Relaxed structures: Rb5H4Cl

In Rb5H4Cl, every Rb atom was replaced by Na or K. Each began in the structure of Rb5H4Cl, and the atoms and the lattice relaxed within its symmetry.

Rb5H4Cl (Immm), relaxed in PBEsol (our DFT code):
{"group": "Immm", "cell": {"a": 4.275, "b": 6.187, "c": 21.506}, "sites": [["Cl", "2d", 0, 0.5, 0], ["H", "4j", 0, 0.5, 0.2043], ["H", "4j", 0, 0.5, 0.3967], ["Rb", "2a", 0, 0, 0], ["Rb", "4i", 0, 0, 0.1989], ["Rb", "4i", 0, 0, 0.389]]}

Rb5H4Cl (Immm), relaxed in SOGGA (VASP):
{"group": "Immm", "cell": {"a": 4.274, "b": 6.182, "c": 21.495}, "sites": [["Cl", "2d", 0, 0.5, 0], ["H", "4j", 0, 0.5, 0.2044], ["H", "4j", 0, 0.5, 0.3968], ["Rb", "2a", 0, 0, 0], ["Rb", "4i", 0, 0, 0.1989], ["Rb", "4i", 0, 0, 0.3889]]}

Rb5H4Cl (Immm), relaxed in HSE06 (our DFT code):
{"group": "Immm", "cell": {"a": 4.344, "b": 6.285, "c": 21.852}, "sites": [["Cl", "2d", 0, 0.5, 0], ["H", "4j", 0, 0.5, 0.204], ["H", "4j", 0, 0.5, 0.3963], ["Rb", "2a", 0, 0, 0], ["Rb", "4i", 0, 0, 0.199], ["Rb", "4i", 0, 0, 0.389]]}

Na5H4Cl (Immm), relaxed in PBEsol (our DFT code):
{"group": "Immm", "cell": {"a": 3.503, "b": 5.156, "c": 17.694}, "sites": [["Cl", "2d", 0, 0.5, 0], ["H", "4j", 0, 0.5, 0.2051], ["H", "4j", 0, 0.5, 0.3936], ["Na", "2a", 0, 0, 0], ["Na", "4i", 0, 0, 0.198], ["Na", "4i", 0, 0, 0.3834]]}

Na5H4Cl (Immm), relaxed in SOGGA (VASP):
{"group": "Immm", "cell": {"a": 3.501, "b": 5.146, "c": 17.681}, "sites": [["Cl", "2d", 0, 0.5, 0], ["H", "4j", 0, 0.5, 0.2053], ["H", "4j", 0, 0.5, 0.3938], ["Na", "2a", 0, 0, 0], ["Na", "4i", 0, 0, 0.1981], ["Na", "4i", 0, 0, 0.3836]]}

Na5H4Cl (Immm), relaxed in HSE06 (our DFT code):
{"group": "Immm", "cell": {"a": 3.521, "b": 5.182, "c": 17.773}, "sites": [["Cl", "2d", 0, 0.5, 0], ["H", "4j", 0, 0.5, 0.2049], ["H", "4j", 0, 0.5, 0.3931], ["Na", "2a", 0, 0, 0], ["Na", "4i", 0, 0, 0.198], ["Na", "4i", 0, 0, 0.3833]]}

K5H4Cl (Immm), relaxed in PBEsol (our DFT code):
{"group": "Immm", "cell": {"a": 4.05, "b": 5.879, "c": 20.384}, "sites": [["Cl", "2d", 0, 0.5, 0], ["H", "4j", 0, 0.5, 0.2044], ["H", "4j", 0, 0.5, 0.3962], ["K", "2a", 0, 0, 0], ["K", "4i", 0, 0, 0.1989], ["K", "4i", 0, 0, 0.3882]]}

K5H4Cl (Immm), relaxed in SOGGA (VASP):
{"group": "Immm", "cell": {"a": 4.051, "b": 5.878, "c": 20.386}, "sites": [["Cl", "2d", 0, 0.5, 0], ["H", "4j", 0, 0.5, 0.2045], ["H", "4j", 0, 0.5, 0.3963], ["K", "2a", 0, 0, 0], ["K", "4i", 0, 0, 0.1989], ["K", "4i", 0, 0, 0.3882]]}

K5H4Cl (Immm), relaxed in HSE06 (our DFT code):
{"group": "Immm", "cell": {"a": 4.103, "b": 5.957, "c": 20.654}, "sites": [["Cl", "2d", 0, 0.5, 0], ["H", "4j", 0, 0.5, 0.2042], ["H", "4j", 0, 0.5, 0.3958], ["K", "2a", 0, 0, 0], ["K", "4i", 0, 0, 0.199], ["K", "4i", 0, 0, 0.3881]]}

K5H4Cl (Immm), held on the lattice of Rb5H4Cl, relaxed in r2SCAN (our DFT code):
{"group": "Immm", "cell": {"a": 4.331, "b": 6.263, "c": 21.77}, "sites": [["Cl", "2d", 0, 0.5, 0], ["H", "4j", 0, 0.5, 0.2019], ["H", "4j", 0, 0.5, 0.396], ["K", "2a", 0, 0, 0], ["K", "4i", 0, 0, 0.1993], ["K", "4i", 0, 0, 0.3916]]}

K5H4Cl (Immm), held on the lattice of Rb5H4Cl, relaxed in PBEsol (our DFT code):
{"group": "Immm", "cell": {"a": 4.275, "b": 6.187, "c": 21.506}, "sites": [["Cl", "2d", 0, 0.5, 0], ["H", "4j", 0, 0.5, 0.2021], ["H", "4j", 0, 0.5, 0.3958], ["K", "2a", 0, 0, 0], ["K", "4i", 0, 0, 0.1994], ["K", "4i", 0, 0, 0.3912]]}

K5H4Cl (Immm), held on the lattice of Rb5H4Cl, relaxed in SOGGA (VASP):
{"group": "Immm", "cell": {"a": 4.274, "b": 6.183, "c": 21.496}, "sites": [["Cl", "2d", 0, 0.5, 0], ["H", "4j", 0, 0.5, 0.2022], ["H", "4j", 0, 0.5, 0.3958], ["K", "2a", 0, 0, 0], ["K", "4i", 0, 0, 0.1994], ["K", "4i", 0, 0, 0.3912]]}

K5H4Cl (Immm), held on the lattice of Rb5H4Cl, relaxed in HSE06 (our DFT code):
{"group": "Immm", "cell": {"a": 4.344, "b": 6.285, "c": 21.852}, "sites": [["Cl", "2d", 0, 0.5, 0], ["H", "4j", 0, 0.5, 0.2018], ["H", "4j", 0, 0.5, 0.3953], ["K", "2a", 0, 0, 0], ["K", "4i", 0, 0, 0.1992], ["K", "4i", 0, 0, 0.391]]}
